VPd2NiGe2 (P21/m)

The starting structure is that of PdNiGe (P4/nmm), with 1/2 of the Ni replaced by V in one ordered arrangement.

How was it computed?
The geometry is from r2SCAN (our DFT code, 500 eV cutoff) under symmetry constraints. Single-point runs followed with the hybrid HSE06 (our DFT code) and the hybrid HSEsol (our DFT code). Values from PBEsol (our DFT code) follow a separate relaxation.

Computing times, on virtual CPUs of a shared AMD EPYC server
Method | k-points | One run
r2SCAN (our DFT code) | 5×10×6 | 3.1 min on 1 CPU
r2SCAN (VASP) | 5×10×6 | not given
PBEsol (our DFT code) | 5×10×6 | 2.3 min on 1 CPU
r2SCAN+rVV10 (our DFT code) | 5×10×6 | 85 s on 2 CPUs
HSE06 (our DFT code) | 5×10×6 | 2 min on 12 CPUs
HSEsol (our DFT code) | 5×10×6 | 1.9 min on 12 CPUs
One run is the wall time to compute the 12-atom cell from scratch, at fixed geometry with those k-points, plus any analysis of its bands, orbitals and charges, which differs between methods.

The properties listed below are for a state with no moment on Ni. HSE06 tends to make a metal's bands too wide and its moments too large, so a GGA is often nearer to measurement. HSEsol tends to make a metal's bands too wide and its moments too large, so a GGA is often nearer to measurement. HSEsol is HSE06's screened hybrid on PBEsol in place of PBE. The density of states is a broadened average over interpolated bands, and can be 20% or more from the value at the Fermi level itself.

Where are the atoms?
The crystal is monoclinic (P21/m). Its primitive cell in POSCAR format:
VPd2NiGe2
1.0
7.997 0 0.541
0 3.4368 0
-3.5007 0 5.9108
V Ni Ge Pd
2 2 4 4
Direct
0.6208 0.25 0.6137
0.3792 0.75 0.3863
0.1248 0.25 0.1275
0.8752 0.75 0.8725
0.0135 0.75 0.2753
0.4873 0.25 0.1943
0.5127 0.75 0.8057
0.9865 0.25 0.7247
0.7712 0.75 0.4232
0.7336 0.25 0.0673
0.2664 0.75 0.9327
0.2288 0.25 0.5768

What does the calculation predict?
Formation energy (eV/atom): r2SCAN gives −0.317, PBEsol gives −0.382
Volume per atom (Å³): r2SCAN gives 14.08, PBEsol gives 13.80
Bulk modulus (GPa): PBEsol gives 176
Density of states within 0.4 eV of E_F (states/eV per atom): r2SCAN gives 0.59, HSE06 gives 0.41, PBEsol gives 0.61, HSEsol gives 0.41
Shear modulus (GPa): PBEsol gives 50
Debye temperature from elasticity (K): PBEsol gives 324

It has no band gap in r2SCAN. It has none in HSE06 or HSEsol either. The machine-learned potential SevenNet-l3i5 has no result, as it relaxes the parent to another structure.

What is known of its stability?
At 0 K, PBEsol finds no imaginary vibration at the zone centre.